Relaxed structures: ScGaO3

Biaxial strain was applied to ScGaO3 in the (0001) plane. Positive strain is tensile. The atoms and the rest of the lattice relaxed, so that the only stress is the imposed one.

ScGaO3 (R32), -1% biaxial strain in the (0001) plane, relaxed in PBE (VASP):
{"group": "R32", "cell": {"a": 5.158, "c": 14.235}, "sites": [["Ga", "6c", 0, 0, 0.1045], ["O", "9d", 0, 0.2913, 0], ["O", "9e", 0, 0.6846, 0.5], ["Sc", "6c", 0, 0, 0.3946]]}

ScGaO3 (R32), +1% biaxial strain in the (0001) plane, relaxed in PBE (VASP):
{"group": "R32", "cell": {"a": 5.262, "c": 13.994}, "sites": [["Ga", "6c", 0, 0, 0.1053], ["O", "9d", 0, 0.2903, 0], ["O", "9e", 0, 0.6858, 0.5], ["Sc", "6c", 0, 0, 0.3928]]}

ScGaO3 (R32), +2% biaxial strain in the (0001) plane, relaxed in PBE (VASP):
{"group": "R32", "cell": {"a": 5.315, "c": 13.877}, "sites": [["Ga", "6c", 0, 0, 0.1056], ["O", "9d", 0, 0.2899, 0], ["O", "9e", 0, 0.6864, 0.5], ["Sc", "6c", 0, 0, 0.3919]]}

ScGaO3 (R32), +2% biaxial strain in the (0001) plane, other dimensions held, relaxed in PBE (VASP):
{"group": "R32", "cell": {"a": 5.315, "c": 14.113}, "sites": [["Ga", "6c", 0, 0, 0.1052], ["O", "9d", 0, 0.2907, 0], ["O", "9e", 0, 0.6863, 0.5], ["Sc", "6c", 0, 0, 0.3928]]}
